Crystal record: Mg3CdSeTe3 (Amm2)

This crystal was modelled from Cd4SeTe3 (Amm2; itself made from CdTe by substitution) by replacing 75% of the Cd by Mg in an ordered pattern.

VASP relaxed the cell in r2SCAN, with PBE PAW potentials (Mg, Se, Cd, Te), a 450 eV cutoff, Gaussian smearing of 0.02 eV. A copy was also relaxed with the hybrid HSE06 (VASP) and PBEsol (VASP).

Computing times, on virtual CPUs of a shared Intel Xeon server
Method | k-points | One run
r2SCAN (VASP) | 6×4×4 | 3.4 min on 1 CPU
PBEsol (VASP) | 6×4×4 | 81 s on 1 CPU
HSE06 (VASP) | 4×2×2 | 1.9 min on 8 CPUs
One run is the wall time to compute the 8-atom cell from scratch, at fixed geometry with those k-points, plus any analysis of its bands, orbitals and charges, which differs between methods. Semilocal runs correct the energies, forces and stresses of HSE06 (VASP) for a coarse k-mesh, and a single run's time leaves them out.

Spin-orbit coupling is left out of the properties listed below, though the crystal holds Te. The HSE06 k-mesh is coarse, which can put its gap about 0.05 eV off.

The crystal is orthorhombic (Amm2). Its primitive cell in extended XYZ format, in Å:
8
Lattice="4.512 0 0 0 4.5027 6.3453 0 -4.5027 6.3453" pbc="T T T"
Se 0 0 4.726
Mg 0 2.132 3.244
Mg 2.256 0 12.661
Mg 0 -2.132 3.244
Cd 2.256 0 6.261
Te 2.256 2.28 7.954
Te 0 0 11.064
Te 2.256 -2.28 7.954

Cd has 2 Se at 2.73 and 2 Te at 2.84 Å.

Property | r2SCAN | HSE06 | PBEsol
Band gap (eV) | 1.85 | 2.22 | 1.28
Formation energy (eV/atom) | −0.997 | −0.980 | −0.770
Volume per atom (Å³) | 32.23 | 32.24 | 31.80
Bulk modulus (GPa) | 41 | n/a | 40
Harmonic-mean electron mass (m_e) | 0.184 | 0.178 | 0.145
Harmonic-mean hole mass (m_e) | 0.42 | 0.40 | 0.39

In r2SCAN the gap is direct; the valence edge is mainly Te p.

At 0 K, PBEsol finds no imaginary vibration at the zone centre. Its r2SCAN energy of mixing from Cd4SeTe3 and Mg4SeTe3 in the Amm2 structure is +9 meV/atom.